Relaxed structures: Gd2EuO3

A uniaxial stress strained Gd2EuO3 along [100]. Positive strain is tensile. Indices refer to the conventional cell of the ordered crystal (Imm2). On the cubic axes of the simpler crystal in which Eu and Gd aren't told apart, [100] is of the type <110>. The atoms and the rest of the lattice relaxed, so that the only stress is the imposed one.

Gd2EuO3 (Imm2), +1.5% uniaxial strain along [100], spin-polarized, relaxed in PBE:
{"group": "Imm2", "cell": {"a": 3.888, "b": 11.466, "c": 5.378}, "sites": [["Eu", "2a", 0, 0, 0.0024], ["Gd", "4d", 0, 0.3327, 0.0007], ["O", "2b", 0, 0.5, 0.7733], ["O", "4d", 0, 0.1749, 0.7364]]}

Gd2EuO3 (Imm2), +3% uniaxial strain along [100], spin-polarized, relaxed in PBE:
{"group": "Imm2", "cell": {"a": 3.946, "b": 11.45, "c": 5.337}, "sites": [["Eu", "2a", 0, 0, 0.0036], ["Gd", "4d", 0, 0.3325, 0.0019], ["O", "2b", 0, 0.5, 0.773], ["O", "4d", 0, 0.1748, 0.7349]]}

Gd2EuO3 (Imm2), +4.5% uniaxial strain along [100], spin-polarized, relaxed in PBE:
{"group": "Imm2", "cell": {"a": 4.003, "b": 11.434, "c": 5.295}, "sites": [["Eu", "2a", 0, 0, 0.0047], ["Gd", "4d", 0, 0.3323, 0.0029], ["O", "2b", 0, 0.5, 0.7728], ["O", "4d", 0, 0.1748, 0.7333]]}

Gd2EuO3 (Imm2), +4.5% uniaxial strain along [100], other dimensions held, spin-polarized, relaxed in PBE:
{"group": "Imm2", "cell": {"a": 4.003, "b": 11.483, "c": 5.419}, "sites": [["Eu", "2a", 0, 0, 0.0034], ["Gd", "4d", 0, 0.3326, 0.0022], ["O", "2b", 0, 0.5, 0.7751], ["O", "4d", 0, 0.176, 0.7335]]}
